Relaxed structures from a DFT study of interstitial As in InSe (R3m)

They can include metastable forms and reference structures, such as a clean host or a free molecule. Learned potentials proposed many of the starting structures, and made any amorphous part.

A periodic cell (AsIn24Se24, charge -3), relaxed in r2SCAN+rVV10:
49
Lattice="-8.0384 2.3205 -8.4174 -2.0096 -8.1217 -8.4174 -10.048 1.1602 8.4174" pbc="T T T"
In -10.026 -5.687 -13.951
Se -10.081 -3.361 -12.805
Se -8.151 -2.427 -9.948
Se -12.148 -2.467 -9.803
Se -10.04 -5.841 -9.683
Se -5.971 -5.781 -9.656
In -10.101 -1.285 -8.514
In -14.048 -1.217 -8.482
In -16.145 -4.797 -8.35
In -12.099 -4.726 -8.442
In -8.012 -4.591 -8.444
In -7.942 2.217 -8.301
As -5.002 -1.738 -6.711
In -7.021 -0.58 -5.776
In -12.014 -4.636 -5.683
In -7.995 -4.444 -5.667
In -4.034 -4.26 -5.689
In -14.004 -1.161 -5.71
In -9.845 -1.036 -5.742
In -16.144 -4.782 -5.571
Se -9.981 -5.821 -4.494
Se -5.974 -5.705 -4.534
Se -16.005 -2.334 -4.465
Se -11.959 -2.278 -4.534
Se -14.003 -5.789 -4.382
Se -13.989 1.172 -4.444
Se -10.111 1.262 -4.365
Se -8.241 -2.449 -4.054
Se -6.066 1.365 -4.087
Se -3.568 -2.45 -3.867
Se -13.743 -1.389 -1.64
Se -11.929 -4.806 -1.353
Se -5.971 -1.211 -1.354
Se -16.075 2.327 -1.408
Se -10.022 -1.216 -1.266
Se -8.019 -4.776 -1.227
Se -1.904 -1.181 -1.221
Se -12.121 2.175 -1.192
In -15.95 -0.216 -0.622
In -7.994 -0.076 -0.071
In -3.978 -0.028 -0.071
In -10.035 -3.555 -0.031
In -13.872 -3.536 -0.033
In -12.137 -0.159 0.117
In -7.955 -0.014 2.686
In -3.987 0.074 2.693
In -10.043 -3.502 2.762
In -12.045 -0.095 2.912
Se -9.834 -1.204 4.029

A periodic cell (AsIn24Se24, charge -1), relaxed in r2SCAN+rVV10:
49
Lattice="-8.0384 2.3205 -8.4174 -2.0096 -8.1217 -8.4174 -10.048 1.1602 8.4174" pbc="T T T"
In -10.111 -5.75 -14.116
Se -10.021 -3.52 -12.671
Se -6.141 -5.981 -10.093
Se -10.004 -5.787 -9.736
Se -12.039 -2.307 -9.696
Se -7.952 -2.38 -9.614
In -11.98 -4.659 -8.451
In -16.1 -4.635 -8.464
In -7.809 -4.751 -8.382
In -9.981 -1.19 -8.43
As -5.191 -3.954 -7.032
In -16.173 -4.638 -5.685
In -12.05 -4.617 -5.689
In -10.037 -1.163 -5.662
In -5.936 -1.187 -5.713
In -14.088 -1.148 -5.662
In -8.072 -4.773 -5.625
In -4.197 -4.564 -4.806
Se -14.094 -5.771 -4.494
Se -7.998 -2.352 -4.488
Se -14.108 1.201 -4.483
Se -16.129 -2.296 -4.438
Se -12.067 -2.302 -4.4
Se -10.09 1.183 -4.438
Se -6.138 1.201 -4.433
Se -10.174 -5.809 -4.297
Se -6.31 -5.976 -3.994
Se -4.049 -2.008 -3.994
Se -14.004 -0.952 -1.676
Se -11.953 -4.679 -1.458
Se -16.076 2.363 -1.357
Se -8.056 -4.599 -1.268
Se -1.966 -1.177 -1.253
Se -10.07 -1.14 -1.28
Se -6.068 -1.148 -1.225
Se -12.031 2.297 -1.206
In -14.108 -3.447 -0.736
In -12.018 -6.933 -0.05
In -15.927 -0.015 -0.057
In -3.993 0.065 -0.068
In -10.089 -3.451 -0.022
In -6.031 -3.476 -0.01
In -12.151 -0.076 -0.019
In -8.082 0.065 -0.012
In -4.043 0.126 2.74
In -10.148 -3.457 2.761
In -12.19 -0.064 2.789
In -8.126 0.059 2.762
Se -10.11 -1.158 4.035

A periodic cell (AsIn24Se24, charge +1), relaxed in r2SCAN+rVV10:
49
Lattice="-8.0384 2.3205 -8.4174 -2.0096 -8.1217 -8.4174 -10.048 1.1602 8.4174" pbc="T T T"
In -10.084 -5.808 -14.139
Se -10 -3.559 -12.8
Se -8.283 -2.184 -10.229
Se -5.928 -5.849 -9.843
Se -12.054 -2.326 -9.678
Se -10.024 -5.79 -9.639
In -7.925 -4.431 -8.937
In -10.008 -1.179 -8.457
In -16 -4.661 -8.419
In -12.083 -4.635 -8.416
As -6.467 -3.24 -7.012
In -16.005 -4.653 -5.654
In -3.954 -4.69 -5.731
In -14.069 -1.137 -5.662
In -12.084 -4.625 -5.647
In -10.006 -1.185 -5.642
In -7.919 -4.448 -5.072
In -6.138 -1.382 -5.021
Se -10.024 -5.82 -4.463
Se -6.024 1.146 -4.471
Se -16.073 -2.32 -4.413
Se -12.062 -2.304 -4.409
Se -14.056 1.158 -4.352
Se -10.058 1.162 -4.429
Se -5.871 -5.867 -4.286
Se -14.042 -5.794 -4.314
Se -3.878 -2.441 -4.27
Se -8.315 -2.185 -3.822
Se -11.958 -4.694 -1.431
Se -13.962 -1.216 -1.405
Se -8.018 -4.672 -1.281
Se -6.002 -1.167 -1.326
Se -2.026 -1.162 -1.273
Se -12.029 2.321 -1.333
Se -10.107 -1.121 -1.21
Se -16.04 2.286 -1.218
In -16.208 -0.207 -0.531
In -12.067 -6.94 -0.064
In -13.958 -3.538 -0.091
In -10.057 -3.504 -0.048
In -6.024 -3.476 -0.022
In -8.009 -0.039 -0.037
In -4.031 0.025 -0.03
In -12.118 0.056 0.014
In -10.069 -3.504 2.73
In -7.983 -0.048 2.714
In -4.048 0.003 2.751
In -12.092 0.051 2.778
Se -10.037 -1.136 3.944

A periodic cell (AsIn24Se24, charge -2, atomic moments summing to 0.7 μB), relaxed in r2SCAN+rVV10:
49
Lattice="-8.0384 2.3205 -8.4174 -2.0096 -8.1217 -8.4174 -10.048 1.1602 8.4174" pbc="T T T"
In -10.126 -5.739 -14.113
Se -10.033 -3.52 -12.661
Se -6.12 -5.97 -10.143
Se -10.009 -5.783 -9.75
Se -12.03 -2.3 -9.703
Se -7.943 -2.376 -9.602
In -11.977 -4.654 -8.46
In -16.101 -4.627 -8.464
In -7.789 -4.768 -8.388
In -9.976 -1.183 -8.426
As -5.189 -3.982 -7.022
In -16.179 -4.637 -5.683
In -12.059 -4.624 -5.69
In -14.093 -1.161 -5.657
In -10.029 -1.165 -5.651
In -5.92 -1.21 -5.717
In -8.074 -4.783 -5.614
In -4.223 -4.572 -4.767
Se -14.107 -5.763 -4.49
Se -7.987 -2.353 -4.486
Se -14.102 1.205 -4.508
Se -6.151 1.192 -4.451
Se -16.123 -2.311 -4.421
Se -12.066 -2.311 -4.402
Se -10.097 1.184 -4.437
Se -10.195 -5.82 -4.287
Se -4.042 -2.013 -3.984
Se -6.331 -5.979 -3.947
Se -14.003 -0.962 -1.704
Se -11.956 -4.679 -1.476
Se -16.077 2.371 -1.354
Se -8.057 -4.592 -1.266
Se -10.061 -1.129 -1.3
Se -1.964 -1.165 -1.249
Se -6.072 -1.15 -1.228
Se -12.035 2.295 -1.198
In -14.112 -3.444 -0.751
In -12.019 -6.917 -0.052
In -15.907 -0.016 -0.064
In -4 0.093 -0.082
In -6.024 -3.477 -0.011
In -10.102 -3.44 -0.025
In -12.155 -0.095 -0.023
In -8.082 0.073 -0.021
In -4.029 0.161 2.737
In -10.143 -3.464 2.776
In -12.175 -0.068 2.8
In -8.137 0.057 2.76
Se -10.096 -1.163 4.058

A periodic cell (AsIn24Se24, atomic moments summing to 0.5 μB), relaxed in r2SCAN+rVV10:
49
Lattice="-8.0384 2.3205 -8.4174 -2.0096 -8.1217 -8.4174 -10.048 1.1602 8.4174" pbc="T T T"
In -10.106 -5.758 -14.089
Se -9.926 -3.544 -12.63
Se -6.191 -5.944 -10.018
Se -10.09 -5.822 -9.764
Se -12.056 -2.303 -9.703
Se -7.99 -2.352 -9.628
In -12.054 -4.659 -8.467
In -8.008 -4.743 -8.463
In -16.098 -4.615 -8.478
In -10.018 -1.16 -8.429
As -5.14 -3.99 -6.935
In -7.997 -4.727 -5.669
In -16.115 -4.614 -5.703
In -12.054 -4.613 -5.698
In -10.041 -1.16 -5.658
In -5.933 -1.204 -5.676
In -14.08 -1.143 -5.679
In -4.089 -4.577 -4.675
Se -14.076 -5.761 -4.461
Se -7.999 -2.351 -4.479
Se -14.1 1.186 -4.452
Se -6.082 1.184 -4.475
Se -10.103 -5.782 -4.389
Se -16.102 -2.294 -4.431
Se -12.066 -2.305 -4.411
Se -10.07 1.165 -4.401
Se -6.264 -5.974 -4.047
Se -4.003 -2.009 -4.011
Se -14.028 -0.964 -1.625
Se -11.98 -4.686 -1.44
Se -8.071 -4.599 -1.304
Se -10.088 -1.155 -1.305
Se -1.996 -1.156 -1.266
Se -6.075 -1.14 -1.266
Se -12.071 2.299 -1.266
Se -16.106 2.35 -1.298
In -14.128 -3.443 -0.742
In -15.969 -0.018 -0.056
In -4.028 0.04 -0.052
In -12.067 -6.93 -0.022
In -10.091 -3.458 -0.031
In -6.059 -3.462 -0.033
In -12.125 -0.046 -0.03
In -8.099 0.022 -0.025
In -8.094 0.04 2.749
In -10.103 -3.449 2.756
In -12.132 -0.024 2.783
In -4.029 0.061 2.757
Se -10.083 -1.147 4.034

A periodic cell (AsIn24Se24, charge +1), relaxed in r2SCAN+rVV10:
49
Lattice="-8.0384 2.3205 -8.4174 -2.0096 -8.1217 -8.4174 -10.048 1.1602 8.4174" pbc="T T T"
In -10.027 -5.781 -14.106
Se -10.097 -3.457 -12.861
Se -6.166 -5.841 -9.817
Se -8.091 -2.378 -9.822
Se -10.105 -5.807 -9.731
Se -12.112 -2.358 -9.748
In -8.1 -4.649 -8.465
In -10.066 -1.237 -8.546
In -16.05 -4.658 -8.399
In -12.097 -4.67 -8.421
In -4.059 -4.849 -5.902
In -6.258 -1.171 -5.768
In -10.061 -1.055 -5.765
In -8.065 -4.618 -5.683
In -14.125 -1.139 -5.667
In -16.045 -4.724 -5.623
In -12.026 -4.507 -5.63
Se -4.094 -2.43 -4.79
Se -6.037 -5.802 -4.455
Se -16.161 -2.301 -4.46
Se -10.058 -5.781 -4.391
Se -8.177 -2.315 -4.394
Se -12.012 -2.157 -4.439
Se -6.059 1.1 -4.426
Se -14.02 1.195 -4.423
Se -10.031 1.215 -4.438
Se -13.984 -5.127 -3.953
Se -14.184 -1.279 -1.501
Se -6.077 -1.203 -1.366
Se -2.022 -1.144 -1.362
Se -11.962 -4.67 -1.346
Se -8.034 -4.673 -1.294
Se -10.032 -1.198 -1.342
Se -16.017 2.296 -1.3
Se -12.066 2.264 -1.282
In -12.155 -0.177 -0.26
In -14.106 -3.594 -0.246
In -11.985 -6.968 -0.06
In -16.111 -0.073 -0.127
In -8.052 -0.001 -0.057
In -4.119 0.007 -0.098
In -10.012 -3.487 -0.023
In -6.047 -3.49 -0.025
As -13.079 0.389 2.133
In -10.113 -3.417 2.738
In -7.984 0.043 2.729
In -4.008 -0.002 2.692
Se -9.693 -1.274 4.281
In -11.617 0.423 4.28

A periodic cell (AsIn24Se24, charge +1), relaxed in r2SCAN+rVV10:
49
Lattice="-8.0384 2.3205 -8.4174 -2.0096 -8.1217 -8.4174 -10.048 1.1602 8.4174" pbc="T T T"
In -10.194 -5.556 -13.456
Se -10.104 -3.134 -12.487
Se -10.045 -5.778 -9.767
Se -12.154 -2.384 -9.779
Se -5.991 -5.785 -9.748
Se -8.026 -2.332 -9.728
In -16.161 -4.66 -8.52
In -12.112 -4.694 -8.494
In -8.032 -4.661 -8.473
In -10.139 -1.288 -8.499
In -4.167 -4.644 -8.229
As -19.13 -3.861 -7.332
In -6.098 -1.035 -5.772
In -16.07 -4.634 -5.73
In -12.085 -4.64 -5.715
In -8.074 -4.616 -5.686
In -14.083 -1.199 -5.722
In -10.099 -1.162 -5.714
In -4.132 -4.553 -5.464
Se -8.048 -2.261 -4.479
Se -14.063 1.145 -4.525
Se -14.068 -5.78 -4.401
Se -10.079 -5.768 -4.418
Se -16.083 -2.335 -4.417
Se -12.074 -2.336 -4.415
Se -4.122 -2.155 -4.417
Se -10.201 1.133 -4.359
Se -6.014 1.206 -4.372
Se -6.141 -5.815 -4.328
Se -15.751 2.044 -1.747
Se -2.24 -1.355 -1.539
Se -10.041 -1.096 -1.388
Se -12.087 2.282 -1.357
Se -8.121 -4.619 -1.322
Se -13.982 -1.325 -1.299
Se -6.049 -1.157 -1.321
In -18.011 2.822 -0.833
Se -12.038 -4.755 -0.745
In -6.072 -3.505 -0.075
In -15.976 -0.063 -0.133
In -8.046 0.034 -0.071
In -4.032 0.018 -0.087
In -12.047 -0.004 -0.047
In -9.912 -3.264 0.06
In -12.072 0.027 2.74
In -8.061 0.04 2.712
In -4.051 0.062 2.685
In -10.085 -3.45 2.845
Se -10.044 -1.071 4.045

A periodic cell (AsIn24Se24, atomic moments summing to 0.5 μB), relaxed in r2SCAN+rVV10:
49
Lattice="-8.0384 2.3205 -8.4174 -2.0096 -8.1217 -8.4174 -10.048 1.1602 8.4174" pbc="T T T"
In -10.134 -5.795 -14.052
Se -10.046 -3.471 -12.789
Se -6.038 -5.758 -9.796
Se -8.012 -2.383 -9.762
Se -10.031 -5.795 -9.702
Se -12.064 -2.261 -9.659
In -16.131 -4.621 -8.5
In -12.047 -4.614 -8.467
In -9.98 -1.09 -8.501
In -8.029 -4.662 -8.433
In -4.037 -4.683 -8.43
As -12.077 1.047 -6.81
In -8.052 -4.656 -5.66
In -16.07 -4.594 -5.726
In -12.07 -4.614 -5.694
In -6.061 -1.174 -5.691
In -14.064 -1.006 -5.727
In -10.076 -0.991 -5.711
In -4.013 -4.652 -5.644
Se -12.067 -2.261 -4.505
Se -8.087 -2.325 -4.463
Se -6.015 1.183 -4.488
In -12.061 2.281 -4.544
Se -14.08 -5.769 -4.439
Se -10.078 -5.811 -4.428
Se -16.063 -2.313 -4.432
Se -4.015 -2.297 -4.43
Se -6.029 -5.594 -4.197
Se -14.376 1.054 -4.03
Se -9.761 1.051 -4.003
Se -6.236 -1.241 -1.628
Se -1.856 -1.219 -1.601
Se -8.136 -4.674 -1.413
Se -12.107 -4.658 -1.322
Se -14.076 -1.218 -1.313
Se -10.069 -1.19 -1.269
Se -16.148 2.313 -1.264
Se -12.066 2.327 -1.324
In -4.061 -0.13 -0.675
In -6.155 -3.45 -0.113
In -16.087 -0.039 -0.052
In -12.09 -0.026 -0.06
In -8 -0.031 -0.075
In -10.087 -3.536 -0.046
In -0.106 -0.006 -0.027
In -10.042 -3.521 2.729
In -12.078 0.038 2.709
In -7.981 -0.016 2.728
Se -10.062 -1.158 3.909

A periodic cell (AsIn24Se24, charge -1), relaxed in r2SCAN+rVV10:
49
Lattice="-8.0384 2.3205 -8.4174 -2.0096 -8.1217 -8.4174 -10.048 1.1602 8.4174" pbc="T T T"
In -10.058 -5.814 -14.098
Se -9.987 -3.448 -12.911
Se -10.249 -5.91 -10.074
Se -5.892 -5.891 -10.01
Se -8.028 -2.319 -9.782
Se -12.004 -2.346 -9.638
In -8.116 -4.814 -9.019
In -11.966 -4.728 -8.453
In -8.042 2.254 -8.462
In -16.084 -4.692 -8.447
In -4.184 -4.71 -8.381
In -9.989 -1.187 -8.411
In -6.052 -1.243 -8.383
As -7.861 -5.806 -6.721
In -16.061 -4.594 -5.685
In -14.063 -1.087 -5.699
In -11.946 -4.669 -5.649
In -4.138 -4.68 -5.576
In -10.014 -1.162 -5.637
In -6.006 -1.194 -5.597
Se -14.056 -5.806 -4.5
Se -14.041 1.265 -4.537
In -8.031 -4.689 -4.439
Se -16.051 -2.276 -4.431
Se -12.075 -2.31 -4.448
Se -3.979 -2.326 -4.353
Se -10.063 1.162 -4.442
Se -5.992 1.186 -4.425
Se -8.021 -2.091 -4.133
Se -5.698 -5.953 -3.885
Se -10.369 -5.881 -3.922
Se -1.935 -1.262 -1.379
Se -10.185 -1.247 -1.441
Se -8.032 -4.656 -1.291
Se -14.122 -1.226 -1.26
Se -6.002 -1.128 -1.288
Se -16.057 2.227 -1.271
Se -12.154 -4.665 -1.224
Se -12.054 2.244 -1.211
In -8.187 -0.034 -0.166
In -10.11 -3.486 -0.059
In -3.912 0.02 -0.086
In -5.995 -3.447 -0.048
In -12.089 -0.111 0.004
In -7.795 0.436 2.554
In -9.993 -3.383 2.709
In -4.004 0.222 2.685
In -11.979 -0.068 2.772
Se -9.874 -1.084 3.911

A periodic cell (AsIn24Se24, charge -1), relaxed in r2SCAN+rVV10:
49
Lattice="-8.0384 2.3205 -8.4174 -2.0096 -8.1217 -8.4174 -10.048 1.1602 8.4174" pbc="T T T"
In -10.211 -5.74 -14.016
Se -10.087 -3.348 -12.776
Se -7.863 -2.494 -10.064
Se -12.12 -2.417 -9.874
Se -6.004 -5.864 -9.657
Se -9.982 -5.804 -9.669
In -9.926 -1.262 -9.017
In -12.06 -4.668 -8.48
In -14.014 -1.206 -8.479
In -16.142 -4.72 -8.409
In -7.971 -4.579 -8.443
In -8.154 2.264 -8.4
As -9.354 -0.341 -6.747
In -6.674 -1.073 -5.876
In -16.152 -4.709 -5.657
In -12.081 -4.659 -5.69
In -8.053 -4.573 -5.657
In -4.049 -4.549 -5.699
In -14.033 -1.194 -5.705
In -11.9 2.175 -5.664
Se -6.043 -5.85 -4.54
Se -16.087 -2.339 -4.48
Se -4.215 -2.225 -4.546
Se -14.042 1.125 -4.453
Se -6.159 1.14 -4.46
Se -14.095 -5.821 -4.429
Se -10.053 -5.818 -4.441
In -10.044 -1.187 -4.449
Se -12.299 -2.488 -4.186
Se -7.811 -2.555 -3.976
Se -10.071 1.492 -3.878
Se -1.983 -1.079 -1.602
Se -13.999 -1.197 -1.39
Se -12.021 -4.683 -1.344
Se -10.025 -1.182 -1.267
Se -5.958 -1.186 -1.282
Se -16.152 2.287 -1.261
Se -12.108 2.304 -1.279
Se -8.028 -4.713 -1.244
In -14.003 -3.5 -0.064
In -16.068 -0.125 -0.133
In -10.061 -3.558 -0.03
In -3.869 -0.12 -0.033
In -12.087 -0.015 -0.014
In -7.962 -0.018 -0.038
In -10.087 -3.482 2.74
In -8.024 -0.02 2.729
In -12.164 -0.04 2.762
Se -10.055 -1.146 3.966

A periodic cell (AsIn24Se24, atomic moments summing to 0.5 μB), relaxed in r2SCAN+rVV10:
49
Lattice="-8.0384 2.3205 -8.4174 -2.0096 -8.1217 -8.4174 -10.048 1.1602 8.4174" pbc="T T T"
In -10.049 -5.823 -14.097
Se -9.999 -3.467 -12.894
Se -10.222 -5.897 -10.022
Se -5.854 -5.867 -10
Se -8.018 -2.297 -9.776
Se -12.009 -2.328 -9.677
In -8.053 -4.787 -9.054
In -16.079 -4.682 -8.462
In -11.986 -4.687 -8.467
In -4.095 -4.665 -8.429
In -10.004 -1.196 -8.409
In -6.019 -1.221 -8.411
As -8.041 -5.888 -6.748
In -11.969 -4.657 -5.664
In -16.064 -4.598 -5.692
In -14.045 -1.136 -5.676
In -4.069 -4.637 -5.62
In -10.027 -1.172 -5.637
In -5.997 -1.175 -5.624
Se -14.054 -5.802 -4.491
In -8.012 -4.676 -4.464
Se -14.048 1.214 -4.486
Se -10.076 1.164 -4.456
Se -16.057 -2.287 -4.42
Se -12.053 -2.329 -4.408
Se -3.988 -2.312 -4.356
Se -5.989 1.185 -4.417
Se -8.011 -2.1 -4.164
Se -10.339 -5.914 -4.002
Se -5.699 -5.916 -3.983
Se -10.123 -1.199 -1.399
Se -12.097 -4.656 -1.252
Se -8.017 -4.644 -1.306
Se -14.089 -1.194 -1.304
Se -1.956 -1.236 -1.323
Se -16.056 2.247 -1.296
Se -12.046 2.281 -1.251
Se -6.005 -1.111 -1.227
In -10.074 -3.464 -0.065
In -8.14 0.015 -0.096
In -3.923 0.06 -0.071
In -5.984 -3.462 -0.032
In -12.073 -0.065 -0.028
In -18.064 3.432 -0.041
In -10.008 -3.434 2.709
In -12.024 -0.041 2.746
In -8.002 0.152 2.706
In -4.036 0.181 2.715
Se -10.002 -1.153 3.999

A periodic cell (AsIn64Se64, charge -1), relaxed in r2SCAN+rVV10:
129
Lattice="-16.0767 0 0 -8.0384 -13.9229 0 -8.0384 -4.641 16.8348" pbc="T T T"
In -8.052 -6.986 0.013
In -14.113 -3.452 0.025
In -18.067 -3.447 0.024
In -10.099 -3.443 0.025
In -6.004 -3.443 0.024
In -18.114 -10.44 2.726
In -14.069 -10.438 2.724
In -16.088 -6.947 2.733
In -24.129 -13.905 2.762
In -20.126 -13.935 2.757
In -16.088 -13.916 2.752
In -12.056 -13.928 2.754
In -22.142 -10.447 2.761
In -10.043 -10.444 2.755
In -12.067 -6.951 2.751
In -8.049 -6.954 2.793
In -20.113 -6.948 2.752
In -18.077 -3.468 2.797
In -14.101 -3.471 2.799
In -10.065 -3.467 2.803
In -6.038 -3.466 2.801
Se -20.123 -11.608 3.993
Se -16.092 -11.584 3.992
Se -12.06 -11.602 3.995
Se -18.096 -8.119 3.998
Se -14.084 -8.121 4.002
Se -10.07 -8.123 4.034
Se -6.032 -8.124 4.036
Se -12.079 -4.643 4.046
Se -4.025 -4.639 4.046
Se -14.096 -1.148 4.049
Se -10.059 -1.134 4.04
Se -6.041 -1.135 4.04
Se -2.013 -1.145 4.047
Se -8.056 -11.598 4.061
Se -16.091 -4.658 4.064
Se -8.051 -4.633 4.056
Se -18.304 -10.529 6.805
Se -13.922 -10.542 6.831
Se -20.212 -13.992 7.009
Se -11.992 -13.979 7.018
Se -24.135 -13.94 7.111
Se -16.09 -13.88 7.129
Se -8.062 -6.954 7.108
Se -16.1 -6.94 7.053
Se -10.077 -3.484 7.108
Se -6.042 -3.474 7.11
Se -22.12 -10.437 7.167
Se -10.093 -10.441 7.178
Se -20.117 -6.989 7.176
Se -12.088 -7.004 7.189
Se -18.097 -3.528 7.155
Se -14.097 -3.534 7.154
In -16.131 -9.443 7.806
In -18.234 -12.771 8.288
In -13.979 -12.767 8.336
In -16.102 -16.214 8.358
In -12.067 -16.229 8.382
In -22.127 -12.791 8.394
In -10.069 -12.796 8.394
In -12.187 -9.361 8.434
In -20.036 -9.345 8.415
In -8.067 -9.27 8.395
In -18.09 -5.85 8.423
In -14.11 -5.854 8.429
In -10.064 -5.795 8.394
In -6.062 -5.787 8.39
In -16.095 -2.325 8.4
In -12.087 -2.319 8.39
As -15.951 -10.46 10.091
In -17.9 -12.335 11.011
In -16.097 -16.15 11.136
In -14.093 -12.501 11.114
In -28.16 -16.152 11.166
In -24.12 -16.213 11.183
In -20.076 -16.12 11.172
In -26.144 -12.767 11.183
In -22.052 -12.769 11.18
In -20.026 -9.294 11.229
In -12.179 -9.322 11.245
In -24.132 -9.241 11.162
In -18.093 -5.798 11.207
In -14.083 -5.787 11.211
In -10.05 -5.751 11.174
In -22.14 -5.743 11.17
Se -16.082 -13.795 12.311
In -16.087 -9.275 12.318
Se -14.096 -17.338 12.418
Se -24.102 -13.896 12.44
Se -12.082 -13.874 12.447
Se -19.991 -13.819 12.378
Se -22.131 -10.414 12.402
Se -10.045 -10.42 12.412
Se -20.136 -6.927 12.432
Se -12.054 -6.943 12.432
Se -18.119 -3.445 12.418
Se -14.042 -3.432 12.418
Se -10.048 -3.424 12.423
Se -8.053 -6.924 12.45
Se -16.088 -6.7 12.696
Se -18.391 -10.491 12.916
Se -13.788 -10.53 12.951
Se -28.16 -16.24 15.537
Se -24.129 -16.236 15.522
Se -20.095 -16.234 15.528
Se -16.091 -16.231 15.515
Se -26.141 -12.741 15.518
Se -22.111 -12.739 15.515
Se -24.129 -9.253 15.543
Se -22.131 -5.794 15.549
Se -10.05 -5.791 15.545
Se -18.089 -12.764 15.559
Se -14.087 -12.773 15.57
Se -16.09 -9.257 15.629
Se -20.144 -9.236 15.595
Se -12.034 -9.236 15.597
Se -18.113 -5.788 15.56
Se -14.064 -5.787 15.56
In -28.166 -18.553 16.816
In -24.126 -18.547 16.805
In -20.089 -18.546 16.813
In -16.09 -18.535 16.809
In -26.143 -15.066 16.779
In -22.112 -15.065 16.775
In -18.088 -15.086 16.813
In -14.094 -15.095 16.82
In -24.126 -11.586 16.785
In -20.107 -11.589 16.802
In -12.067 -11.59 16.805

A periodic cell (AsIn64Se64, charge +1), relaxed in r2SCAN+rVV10:
129
Lattice="-16.0767 0 0 -8.0384 -13.9229 0 -8.0384 -4.641 16.8348" pbc="T T T"
In -18.107 -10.48 0.025
In -22.101 -10.443 0.036
As -21.081 -13.51 2.13
In -14.071 -3.653 2.544
In -24.334 -13.915 2.675
In -12.062 -13.916 2.727
In -14.041 -10.419 2.749
In -12.033 -6.98 2.728
In -8.045 -6.953 2.732
In -16.041 -6.905 2.7
In -18.112 -3.479 2.721
In -10.097 -3.461 2.745
In -6.039 -3.47 2.748
In -16.022 -13.889 2.767
In -22.072 -10.498 2.821
In -10.043 -10.429 2.754
In -18.041 -10.323 2.809
In -20.128 -6.956 2.76
Se -14.109 -1.221 3.646
Se -8.056 -11.652 4.023
Se -16.055 -11.574 4.043
Se -12.051 -11.605 4.018
Se -14.063 -8.093 4.002
Se -10.04 -8.117 4.028
Se -6.067 -8.084 4.034
Se -18.026 -7.986 4.016
Se -16.059 -4.589 3.981
Se -12.098 -4.64 3.989
Se -8.07 -4.626 3.992
Se -4.032 -4.632 4.013
Se -5.996 -1.148 4.021
Se -2.089 -1.198 4.063
In -19.63 -13.506 4.298
Se -9.693 -1.313 4.298
Se -20.005 -10.942 4.487
Se -24.123 -13.955 7.073
Se -20.092 -13.906 7.102
Se -16.037 -13.923 7.134
Se -12.06 -13.937 7.107
Se -14.053 -10.454 7.108
Se -10.058 -10.456 7.102
Se -22.145 -10.43 7.129
Se -20.095 -6.98 7.081
Se -16.065 -6.976 7.099
Se -12.06 -6.978 7.099
Se -8.054 -6.975 7.097
Se -18.09 -3.507 7.096
Se -14.081 -3.481 7.07
Se -10.04 -3.516 7.106
Se -6.027 -3.506 7.089
Se -18.024 -10.43 7.171
In -14.031 -12.755 8.411
In -10.051 -12.779 8.367
In -22.182 -12.743 8.371
In -18.015 -12.749 8.406
In -20.096 -9.285 8.364
In -16.01 -9.265 8.422
In -12.056 -9.292 8.386
In -8.083 -9.275 8.396
In -18.086 -5.83 8.364
In -14.065 -5.808 8.362
In -10.056 -5.834 8.386
In -6.031 -5.829 8.359
In -12.06 -2.393 8.354
In -16.091 -2.342 8.373
In -8.023 -2.346 8.371
In -4.022 -2.342 8.368
In -20.096 -9.299 11.144
In -22.104 -5.818 11.145
In -18.088 -5.816 11.149
In -28.131 -16.267 11.154
In -24.12 -16.259 11.157
In -16.071 -16.266 11.154
In -20.093 -16.238 11.15
In -26.13 -12.784 11.155
In -22.102 -12.784 11.161
In -18.082 -12.787 11.187
In -14.045 -12.767 11.193
In -24.142 -9.298 11.17
In -16.04 -9.281 11.198
In -12.064 -9.295 11.173
In -14.069 -5.811 11.152
In -10.063 -5.82 11.164
Se -12.044 -13.959 12.444
Se -24.112 -13.937 12.422
Se -20.1 -13.936 12.435
Se -16.067 -13.947 12.43
Se -22.111 -10.46 12.41
Se -18.078 -10.453 12.413
Se -10.062 -10.474 12.44
Se -20.097 -6.984 12.419
Se -16.078 -6.951 12.444
Se -12.072 -6.971 12.439
Se -8.044 -6.973 12.418
Se -18.083 -3.501 12.431
Se -14.057 -3.484 12.414
Se -10.057 -3.488 12.416
Se -6.027 -3.501 12.427
Se -14.053 -10.457 12.477
Se -24.194 -9.353 15.433
Se -22.243 -5.908 15.357
Se -20.095 -16.247 15.518
Se -22.1 -12.791 15.504
Se -18.083 -12.8 15.507
Se -14.066 -12.798 15.53
Se -20.055 -9.333 15.456
Se -16.086 -9.302 15.532
Se -12.082 -9.304 15.521
Se -18.063 -5.85 15.513
Se -14.097 -5.807 15.533
Se -10.104 -5.832 15.465
Se -28.146 -16.302 15.601
Se -24.141 -16.255 15.564
Se -16.045 -16.252 15.554
Se -26.156 -12.821 15.555
In -22.141 -8.225 16.615
In -20.197 -4.835 16.582
In -8.083 -4.687 16.733
In -22.101 -15.097 16.798
In -18.078 -15.107 16.801
In -24.123 -11.638 16.757
In -20.087 -11.635 16.773
In -16.08 -11.635 16.786
In -12.078 -11.616 16.812
In -18.097 -8.164 16.794
In -14.076 -8.134 16.8
In -10.066 -8.137 16.765
In -16.087 -4.648 16.822
In -12.067 -4.649 16.776
